Ta2MoLi (Fm-3m)

Ta2MoLi was built from Ta2MoZn (Fm-3m; itself made from Ta2MoRu by substitution) by replacing Zn by Li.

The DFT code relaxed the cell in PBEsol, with the DFT code's soft PAW datasets, plane waves to 420 eV, Gaussian smearing of 0.1 eV. A copy was also relaxed with the machine-learned potential PET-OMAD-S and r2SCAN.

Computing times, on virtual CPUs of a shared Intel Xeon (Granite Rapids) server
Method | k-points | One run
PBEsol | 10×10×10 | 9.8 s on 1 CPU
r2SCAN | 10×10×10 | 14 s on 1 CPU
PET-OMAD-S | n/a | under 1 s on 1 CPU
One run is the wall time to compute the 4-atom cell from scratch, at fixed geometry with those k-points, plus any analysis of its bands, orbitals and charges, which differs between methods.

The density of states is a broadened average over interpolated bands, and can be 20% or more from the value at the Fermi level itself. The Fermi velocity is from interpolated bands, which at times puts it 10 to 20% too low.

Cubic, Fm-3m (No. 225), with a = 6.335 Å
Li 4a (0, 0, 0)
Mo 4b (0, 0, 1/2)
Ta 8c (1/4, 1/4, 1/4)

At 0 K, PBEsol finds no imaginary vibration at the zone centre. In PBEsol it is unstable against its elements.

Property | PBEsol | PET-OMAD-S | r2SCAN
Formation energy (eV/atom) | 0.228 | 0.184 | 0.222
Volume per atom (Å³) | 15.89 | 15.70 | 16.23
Bulk modulus (GPa) | 173 | 168 | n/a
Density of states at E_F (states/eV per atom) | 0.83 | n/a | 0.76
Shear modulus (GPa) | 41 | 56 | n/a
Debye temperature from elasticity (K) | 247 | 285 | n/a
Highest phonon at Γ (cm⁻¹) | 460 | 468 | 457
Mean Fermi velocity (10⁵ m/s) | 3.6 | n/a | 4.0

It has no band gap in PBEsol, and the states at the Fermi level are mainly Ta d and Mo d. With 14×14×14 k-points in place of 10×10×10, PBEsol gives a mean Fermi velocity of 3.9 × 10⁵ m/s.